Relaxed structures: BaCuTeF

In BaCuTeF, every Cu atom was replaced by Li, Ag or Au. Each began in the structure of BaCuTeF, and the atoms and the lattice relaxed within its symmetry.

BaCuTeF (P4/nmm), relaxed in PBE+D3(BJ) (GPAW):
{"group": "P4/nmm", "origin": 2, "cell": {"a": 4.395, "c": 9.349}, "sites": [["Ba", "2c", 0.25, 0.25, 0.6604], ["Cu", "2a", 0.25, 0.75, 0], ["F", "2b", 0.25, 0.75, 0.5], ["Te", "2c", 0.25, 0.25, 0.1612]]}

BaLiTeF (P4/nmm), relaxed in PBEsol (VASP):
{"group": "P4/nmm", "origin": 2, "cell": {"a": 4.458, "c": 9.582}, "sites": [["Ba", "2c", 0.25, 0.25, 0.6471], ["F", "2b", 0.25, 0.75, 0.5], ["Li", "2a", 0.25, 0.75, 0], ["Te", "2c", 0.25, 0.25, 0.172]]}

BaLiTeF (P4/nmm), relaxed in PBE+D3(BJ) (GPAW):
{"group": "P4/nmm", "origin": 2, "cell": {"a": 4.479, "c": 9.639}, "sites": [["Ba", "2c", 0.25, 0.25, 0.6512], ["F", "2b", 0.25, 0.75, 0.5], ["Li", "2a", 0.25, 0.75, 0], ["Te", "2c", 0.25, 0.25, 0.1675]]}

BaAgTeF (P4/nmm), relaxed in PBE+D3(BJ) (GPAW):
{"group": "P4/nmm", "origin": 2, "cell": {"a": 4.52, "c": 9.575}, "sites": [["Ag", "2a", 0.25, 0.75, 0], ["Ba", "2c", 0.25, 0.25, 0.6504], ["F", "2b", 0.25, 0.75, 0.5], ["Te", "2c", 0.25, 0.25, 0.1852]]}

BaAuTeF (P4/nmm), unstable to distortion according to a learned potential, relaxed in PBE+D3(BJ) (GPAW):
{"group": "P4/nmm", "origin": 2, "cell": {"a": 4.567, "c": 9.196}, "sites": [["Au", "2a", 0.25, 0.75, 0], ["Ba", "2c", 0.25, 0.25, 0.6546], ["F", "2b", 0.25, 0.75, 0.5], ["Te", "2c", 0.25, 0.25, 0.187]]}
